Sc2Cu9Ga (P4/mmm)

Sc2Cu9Ga was built from Sc2Ni9Ga (P4/mmm) by replacing Ni by Co, then replacing Co by Cu.

How was it computed?
We optimised the atoms and lattice with plane-wave r2SCAN in our DFT code, keeping the symmetry. We then ran PBEsol+SOC (VASP) on the result. For comparison we relaxed it with the hybrid HISS (our DFT code) and PBEsol (our DFT code).

Computing times, on virtual CPUs of a shared AMD EPYC server
Method | k-points | One run
r2SCAN (our DFT code) | 9×9×3 | 57 s on 1 CPU
PBEsol (our DFT code) | 9×9×3 | 36 s on 1 CPU
PBEsol+SOC (VASP) | 9×9×3 | not given
r2SCAN (our DFT code, second run) | 9×9×3 | 41 s on 1 CPU
HISS (our DFT code) | 9×9×3 | 61 s on 8 CPUs
One run is the wall time to compute the 12-atom cell from scratch, at fixed geometry with those k-points, plus any analysis of its bands, orbitals and charges, which differs between methods.

A machine-learned potential finds that this structure, once disturbed, distorts and gains at least 46 meV per atom. HISS tends to make a metal's bands too wide and its moments too large, so a GGA is often nearer to measurement. HISS is a doubly range-separated hybrid on PBE, with exact exchange only at middle range. The density of states is a broadened average over interpolated bands, and can be 20% or more from the value at the Fermi level itself.

Where are the atoms?
The crystal is tetragonal (P4/mmm). Its primitive cell in fractional coordinates:
a, b, c = 3.924, 3.924, 10.496 Å; α, β, γ = 90°, 90°, 90°
Sc 0 0 0.3232
Sc 0 0 0.6768
Cu 0.5 0.5 0
Cu 0 0.5 0.5
Cu 0.5 0 0.5
Cu 0.5 0.5 0.3262
Cu 0.5 0.5 0.6738
Cu 0 0.5 0.151
Cu 0 0.5 0.849
Cu 0.5 0 0.151
Cu 0.5 0 0.849
Ga 0 0 0

What does the calculation predict?
Property | Method and value
Formation energy (eV/atom) | r2SCAN gives −0.071, PBEsol gives −0.075
Volume per atom (Å³) | r2SCAN gives 13.47, HISS gives 13.98, PBEsol gives 13.24
Bulk modulus (GPa) | r2SCAN gives 124, PBEsol gives 128
Density of states within 0.4 eV of E_F (states/eV per atom) | r2SCAN gives 0.50, HISS gives 0.34, PBEsol gives 0.55, PBEsol+SOC gives 0.55
Shear modulus (GPa) | r2SCAN gives 45, PBEsol gives 44
Debye temperature from elasticity (K) | r2SCAN gives 343, PBEsol gives 339
Highest phonon at Γ (cm⁻¹) | PBEsol gives 260

It has no band gap in r2SCAN. It has none in HISS either.

What is known of its stability?
At 0 K, PBEsol finds no imaginary vibration at the zone centre.